Orthorhombic W2GeSiO8 from first principles

W2GeSiO8 was built from Sn2GeSiO8 (Cmm2; itself made from SiO2 by substitution) by replacing Sn by W.

How was it computed?
PBE: plane-wave DFT (VASP), gave the structure
PET-OMat-S: machine-learned potential, relaxed for itself
r2SCAN: meta-GGA DFT (VASP), at the PBE geometry

Computing times, on virtual CPUs of a shared server
Method | k-points | One run
PBE (VASP) | 6×6×5 | 6.4 min on 1 CPU
r2SCAN (VASP) | 6×6×5 | 6.7 min on 2 CPUs
PET-OMat-S | n/a | under 1 s on 1 CPU
One run is the wall time to compute the 12-atom cell from scratch, at fixed geometry with those k-points, plus any analysis of its bands, orbitals and charges, which differs between methods.

The density of states is a broadened average over interpolated bands, and can be 20% or more from the value at the Fermi level itself.

Where are the atoms?
The crystal is orthorhombic (Cmm2). Its primitive cell in fractional coordinates:
a, b, c = 4.44, 4.44, 6.179 Å; α, β, γ = 90°, 90°, 89.83°
O 0.3124 0.6876 0.0376
O 0.2063 0.2063 0.2514
O 0.6876 0.3124 0.0376
O 0.7937 0.7937 0.2514
O 0.3122 0.6878 0.4822
O 0.1918 0.1918 0.7297
O 0.6878 0.3122 0.4822
O 0.8082 0.8082 0.7297
Si 0.5 0.5 0.2671
Ge 0 0 0.4774
W 0 0 0.9949
W 0.5 0.5 0.7588

What does the calculation predict?
Property | Method and value
Formation energy (eV/atom) | PBE gives −1.845
Volume per atom (Å³) | PBE gives 10.15, PET-OMat-S gives 10.55
Bulk modulus (GPa) | PET-OMat-S gives 224
Density of states within 0.4 eV of E_F (states/eV per atom) | PBE gives 0.31, r2SCAN gives 0.26

It has no band gap in PBE, and the states at the Fermi level are mainly W d.

What is known of its stability?
At 0 K, PET-OMat-S finds no imaginary vibration in a supercell of 48 atoms.